Relaxed structures: Pb5CdSeTe5

Biaxial strain was applied to Pb5CdSeTe5 in the (0001) plane. Positive strain is tensile. The atoms and the rest of the lattice relaxed, so that the only stress is the imposed one.

Pb5CdSeTe5 (P3m1), relaxed in HSE06 (VASP):
{"group": "P3m1", "cell": {"a": 4.517, "c": 22.111}, "sites": [["Cd", "1a", 0, 0, 0.7537], ["Pb", "1a", 0, 0, 0.2467], ["Pb", "1b", "1/3", "2/3", 0.4205], ["Pb", "1b", "1/3", "2/3", 0.8986], ["Pb", "1c", "2/3", "1/3", 0.0727], ["Pb", "1c", "2/3", "1/3", 0.594], ["Se", "1c", "2/3", "1/3", 0.8256], ["Te", "1a", 0, 0, 0.5112], ["Te", "1a", 0, 0, 0.9897], ["Te", "1b", "1/3", "2/3", 0.1637], ["Te", "1b", "1/3", "2/3", 0.6862], ["Te", "1c", "2/3", "1/3", 0.3374]]}

Pb5CdSeTe5 (P3m1), relaxed in r2SCAN (VASP):
{"group": "P3m1", "cell": {"a": 4.526, "c": 22.171}, "sites": [["Cd", "1a", 0, 0, 0.7547], ["Pb", "1a", 0, 0, 0.2471], ["Pb", "1b", "1/3", "2/3", 0.4211], ["Pb", "1b", "1/3", "2/3", 0.8989], ["Pb", "1c", "2/3", "1/3", 0.0729], ["Pb", "1c", "2/3", "1/3", 0.5947], ["Se", "1c", "2/3", "1/3", 0.825], ["Te", "1a", 0, 0, 0.5108], ["Te", "1a", 0, 0, 0.989], ["Te", "1b", "1/3", "2/3", 0.1631], ["Te", "1b", "1/3", "2/3", 0.6857], ["Te", "1c", "2/3", "1/3", 0.3369]]}

Pb5CdSeTe5 (P3m1), -0.8% biaxial strain in the (0001) plane, relaxed in HSE06 (VASP):
{"group": "P3m1", "cell": {"a": 4.48, "c": 22.284}, "sites": [["Cd", "1a", 0, 0, 0.7542], ["Pb", "1a", 0, 0, 0.2469], ["Pb", "1b", "1/3", "2/3", 0.4206], ["Pb", "1b", "1/3", "2/3", 0.899], ["Pb", "1c", "2/3", "1/3", 0.0731], ["Pb", "1c", "2/3", "1/3", 0.5942], ["Se", "1c", "2/3", "1/3", 0.8253], ["Te", "1a", 0, 0, 0.5108], ["Te", "1a", 0, 0, 0.9896], ["Te", "1b", "1/3", "2/3", 0.1634], ["Te", "1b", "1/3", "2/3", 0.6858], ["Te", "1c", "2/3", "1/3", 0.3371]]}

Pb5CdSeTe5 (P3m1), -0.8% biaxial strain in the (0001) plane, relaxed in PBEsol (VASP):
{"group": "P3m1", "cell": {"a": 4.431, "c": 22.007}, "sites": [["Cd", "1a", 0, 0, 0.7572], ["Pb", "1a", 0, 0, 0.2483], ["Pb", "1b", "1/3", "2/3", 0.4226], ["Pb", "1b", "1/3", "2/3", 0.8996], ["Pb", "1c", "2/3", "1/3", 0.0739], ["Pb", "1c", "2/3", "1/3", 0.5961], ["Se", "1c", "2/3", "1/3", 0.8227], ["Te", "1a", 0, 0, 0.5097], ["Te", "1a", 0, 0, 0.9875], ["Te", "1b", "1/3", "2/3", 0.1618], ["Te", "1b", "1/3", "2/3", 0.6847], ["Te", "1c", "2/3", "1/3", 0.3357]]}

Pb5CdSeTe5 (P3m1), -0.8% biaxial strain in the (0001) plane, relaxed in r2SCAN (VASP):
{"group": "P3m1", "cell": {"a": 4.49, "c": 22.325}, "sites": [["Cd", "1a", 0, 0, 0.7563], ["Pb", "1a", 0, 0, 0.248], ["Pb", "1b", "1/3", "2/3", 0.4219], ["Pb", "1b", "1/3", "2/3", 0.8999], ["Pb", "1c", "2/3", "1/3", 0.0739], ["Pb", "1c", "2/3", "1/3", 0.5954], ["Se", "1c", "2/3", "1/3", 0.8237], ["Te", "1a", 0, 0, 0.5098], ["Te", "1a", 0, 0, 0.9882], ["Te", "1b", "1/3", "2/3", 0.1623], ["Te", "1b", "1/3", "2/3", 0.6846], ["Te", "1c", "2/3", "1/3", 0.336]]}

Pb5CdSeTe5 (P3m1), -1.6% biaxial strain in the (0001) plane, relaxed in HSE06 (VASP):
{"group": "P3m1", "cell": {"a": 4.444, "c": 22.422}, "sites": [["Cd", "1a", 0, 0, 0.7563], ["Pb", "1a", 0, 0, 0.2481], ["Pb", "1b", "1/3", "2/3", 0.4217], ["Pb", "1b", "1/3", "2/3", 0.9003], ["Pb", "1c", "2/3", "1/3", 0.0743], ["Pb", "1c", "2/3", "1/3", 0.5951], ["Se", "1c", "2/3", "1/3", 0.8237], ["Te", "1a", 0, 0, 0.5096], ["Te", "1a", 0, 0, 0.9885], ["Te", "1b", "1/3", "2/3", 0.1624], ["Te", "1b", "1/3", "2/3", 0.6843], ["Te", "1c", "2/3", "1/3", 0.3359]]}

Pb5CdSeTe5 (P3m1), -1.6% biaxial strain in the (0001) plane, relaxed in PBEsol (VASP):
{"group": "P3m1", "cell": {"a": 4.395, "c": 22.204}, "sites": [["Cd", "1a", 0, 0, 0.7574], ["Pb", "1a", 0, 0, 0.2484], ["Pb", "1b", "1/3", "2/3", 0.4226], ["Pb", "1b", "1/3", "2/3", 0.8999], ["Pb", "1c", "2/3", "1/3", 0.0741], ["Pb", "1c", "2/3", "1/3", 0.5961], ["Se", "1c", "2/3", "1/3", 0.8226], ["Te", "1a", 0, 0, 0.5095], ["Te", "1a", 0, 0, 0.9875], ["Te", "1b", "1/3", "2/3", 0.1617], ["Te", "1b", "1/3", "2/3", 0.6845], ["Te", "1c", "2/3", "1/3", 0.3355]]}

Pb5CdSeTe5 (P3m1), -1.6% biaxial strain in the (0001) plane, relaxed in r2SCAN (VASP):
{"group": "P3m1", "cell": {"a": 4.453, "c": 22.51}, "sites": [["Cd", "1a", 0, 0, 0.7569], ["Pb", "1a", 0, 0, 0.2482], ["Pb", "1b", "1/3", "2/3", 0.4222], ["Pb", "1b", "1/3", "2/3", 0.9002], ["Pb", "1c", "2/3", "1/3", 0.0742], ["Pb", "1c", "2/3", "1/3", 0.5957], ["Se", "1c", "2/3", "1/3", 0.8233], ["Te", "1a", 0, 0, 0.5094], ["Te", "1a", 0, 0, 0.988], ["Te", "1b", "1/3", "2/3", 0.162], ["Te", "1b", "1/3", "2/3", 0.6842], ["Te", "1c", "2/3", "1/3", 0.3356]]}

Pb5CdSeTe5 (P3m1), -2.4% biaxial strain in the (0001) plane, relaxed in HSE06 (VASP):
{"group": "P3m1", "cell": {"a": 4.408, "c": 22.607}, "sites": [["Cd", "1a", 0, 0, 0.7572], ["Pb", "1a", 0, 0, 0.2485], ["Pb", "1b", "1/3", "2/3", 0.4221], ["Pb", "1b", "1/3", "2/3", 0.9007], ["Pb", "1c", "2/3", "1/3", 0.0747], ["Pb", "1c", "2/3", "1/3", 0.5955], ["Se", "1c", "2/3", "1/3", 0.823], ["Te", "1a", 0, 0, 0.5091], ["Te", "1a", 0, 0, 0.9881], ["Te", "1b", "1/3", "2/3", 0.1619], ["Te", "1b", "1/3", "2/3", 0.6838], ["Te", "1c", "2/3", "1/3", 0.3354]]}

Pb5CdSeTe5 (P3m1), -2.4% biaxial strain in the (0001) plane, relaxed in PBEsol (VASP):
{"group": "P3m1", "cell": {"a": 4.359, "c": 22.401}, "sites": [["Cd", "1a", 0, 0, 0.7576], ["Pb", "1a", 0, 0, 0.2485], ["Pb", "1b", "1/3", "2/3", 0.4226], ["Pb", "1b", "1/3", "2/3", 0.9001], ["Pb", "1c", "2/3", "1/3", 0.0742], ["Pb", "1c", "2/3", "1/3", 0.5962], ["Se", "1c", "2/3", "1/3", 0.8225], ["Te", "1a", 0, 0, 0.5093], ["Te", "1a", 0, 0, 0.9875], ["Te", "1b", "1/3", "2/3", 0.1617], ["Te", "1b", "1/3", "2/3", 0.6843], ["Te", "1c", "2/3", "1/3", 0.3354]]}

Pb5CdSeTe5 (P3m1), -2.4% biaxial strain in the (0001) plane, relaxed in r2SCAN (VASP):
{"group": "P3m1", "cell": {"a": 4.417, "c": 22.697}, "sites": [["Cd", "1a", 0, 0, 0.7574], ["Pb", "1a", 0, 0, 0.2485], ["Pb", "1b", "1/3", "2/3", 0.4223], ["Pb", "1b", "1/3", "2/3", 0.9005], ["Pb", "1c", "2/3", "1/3", 0.0745], ["Pb", "1c", "2/3", "1/3", 0.5958], ["Se", "1c", "2/3", "1/3", 0.8229], ["Te", "1a", 0, 0, 0.5091], ["Te", "1a", 0, 0, 0.9878], ["Te", "1b", "1/3", "2/3", 0.1618], ["Te", "1b", "1/3", "2/3", 0.684], ["Te", "1c", "2/3", "1/3", 0.3354]]}

Pb5CdSeTe5 (P3m1), -2.4% biaxial strain in the (0001) plane, other dimensions held, relaxed in HSE06 (VASP):
{"group": "P3m1", "cell": {"a": 4.408, "c": 22.082}, "sites": [["Cd", "1a", 0, 0, 0.7573], ["Pb", "1a", 0, 0, 0.2485], ["Pb", "1b", "1/3", "2/3", 0.4224], ["Pb", "1b", "1/3", "2/3", 0.9003], ["Pb", "1c", "2/3", "1/3", 0.0745], ["Pb", "1c", "2/3", "1/3", 0.5958], ["Se", "1c", "2/3", "1/3", 0.8229], ["Te", "1a", 0, 0, 0.5094], ["Te", "1a", 0, 0, 0.9877], ["Te", "1b", "1/3", "2/3", 0.1618], ["Te", "1b", "1/3", "2/3", 0.684], ["Te", "1c", "2/3", "1/3", 0.3355]]}

Pb5CdSeTe5 (P3m1), -2.4% biaxial strain in the (0001) plane, other dimensions held, relaxed in PBEsol (VASP):
{"group": "P3m1", "cell": {"a": 4.359, "c": 21.809}, "sites": [["Cd", "1a", 0, 0, 0.7579], ["Pb", "1a", 0, 0, 0.2485], ["Pb", "1b", "1/3", "2/3", 0.4229], ["Pb", "1b", "1/3", "2/3", 0.8997], ["Pb", "1c", "2/3", "1/3", 0.074], ["Pb", "1c", "2/3", "1/3", 0.5965], ["Se", "1c", "2/3", "1/3", 0.8224], ["Te", "1a", 0, 0, 0.5096], ["Te", "1a", 0, 0, 0.9871], ["Te", "1b", "1/3", "2/3", 0.1615], ["Te", "1b", "1/3", "2/3", 0.6845], ["Te", "1c", "2/3", "1/3", 0.3355]]}

Pb5CdSeTe5 (P3m1), -2.4% biaxial strain in the (0001) plane, other dimensions held, relaxed in r2SCAN (VASP):
{"group": "P3m1", "cell": {"a": 4.417, "c": 22.158}, "sites": [["Cd", "1a", 0, 0, 0.7576], ["Pb", "1a", 0, 0, 0.2485], ["Pb", "1b", "1/3", "2/3", 0.4226], ["Pb", "1b", "1/3", "2/3", 0.9001], ["Pb", "1c", "2/3", "1/3", 0.0742], ["Pb", "1c", "2/3", "1/3", 0.5961], ["Se", "1c", "2/3", "1/3", 0.8229], ["Te", "1a", 0, 0, 0.5094], ["Te", "1a", 0, 0, 0.9875], ["Te", "1b", "1/3", "2/3", 0.1616], ["Te", "1b", "1/3", "2/3", 0.6841], ["Te", "1c", "2/3", "1/3", 0.3355]]}
